Relaxed structures: SmNiFeSn2

Hydrostatic pressure was applied to SmNiFeSn2. The atoms and the lattice relaxed at each pressure.

SmNiFeSn2 (I-4m2), at 2 GPa, spin-polarized, relaxed in PBEsol (VASP):
{"group": "I-4m2", "cell": {"a": 4.324, "c": 10.589}, "sites": [["Fe", "2c", 0, 0.5, 0.25], ["Ni", "2d", 0, 0.5, 0.75], ["Sm", "2a", 0, 0, 0], ["Sn", "4e", 0, 0, 0.366]]}

SmNiFeSn2 (I-4m2), at 4 GPa, spin-polarized, relaxed in PBEsol (VASP):
{"group": "I-4m2", "cell": {"a": 4.291, "c": 10.535}, "sites": [["Fe", "2c", 0, 0.5, 0.25], ["Ni", "2d", 0, 0.5, 0.75], ["Sm", "2a", 0, 0, 0], ["Sn", "4e", 0, 0, 0.3668]]}
